Relaxed structures: Nb5N6

A uniaxial stress strained Nb5N6 along [11-20]. Positive strain is tensile. The atoms and the rest of the lattice relaxed, so that the only stress is the imposed one.

Nb5N6 (P63/mcm), relaxed in PBEsol (Quantum ESPRESSO):
{"group": "P6_3/mcm", "cell": {"a": 5.179, "c": 10.31}, "sites": [["N", "12k", 0, 0.3385, 0.6225], ["Nb", "4d", "1/3", "2/3", 0], ["Nb", "6g", 0, 0.3252, 0.25]]}

Nb5N6 (P63/mcm), +1.2% uniaxial strain along [11-20], relaxed in PBEsol (Quantum ESPRESSO):
{"group": "Cmcm", "cell": {"a": 8.938, "b": 5.241, "c": 10.284}, "sites": [["N", "8f", 0, 0.3392, 0.1226], ["N", "16h", 0.1692, 0.1703, 0.6225], ["Nb", "4c", 0, 0.3259, 0.75], ["Nb", "8e", 0.1677, 0.5, 0], ["Nb", "8g", 0.1625, 0.1615, 0.25]]}

Nb5N6 (P63/mcm), +2.4% uniaxial strain along [11-20], relaxed in PBEsol (Quantum ESPRESSO):
{"group": "Cmcm", "cell": {"a": 8.913, "b": 5.303, "c": 10.256}, "sites": [["N", "8f", 0, 0.3401, 0.1225], ["N", "16h", 0.1691, 0.1712, 0.6224], ["Nb", "4c", 0, 0.3263, 0.75], ["Nb", "8e", 0.1687, 0.5, 0], ["Nb", "8g", 0.1623, 0.1606, 0.25]]}

Nb5N6 (P63/mcm), +3.6% uniaxial strain along [11-20], relaxed in PBEsol (Quantum ESPRESSO):
{"group": "Cmcm", "cell": {"a": 8.889, "b": 5.365, "c": 10.226}, "sites": [["N", "8f", 0, 0.3411, 0.1225], ["N", "16h", 0.1691, 0.172, 0.6223], ["Nb", "4c", 0, 0.3265, 0.75], ["Nb", "8e", 0.1696, 0.5, 0], ["Nb", "8g", 0.1622, 0.1599, 0.25]]}

Nb5N6 (P63/mcm), +3.6% uniaxial strain along [11-20], other dimensions held, relaxed in PBEsol (Quantum ESPRESSO):
{"group": "Cmcm", "cell": {"a": 8.97, "b": 5.365, "c": 10.31}, "sites": [["N", "8f", 0, 0.3428, 0.1229], ["N", "16h", 0.1701, 0.1722, 0.6227], ["Nb", "4c", 0, 0.3253, 0.75], ["Nb", "8e", 0.169, 0.5, 0], ["Nb", "8g", 0.162, 0.1607, 0.25]]}
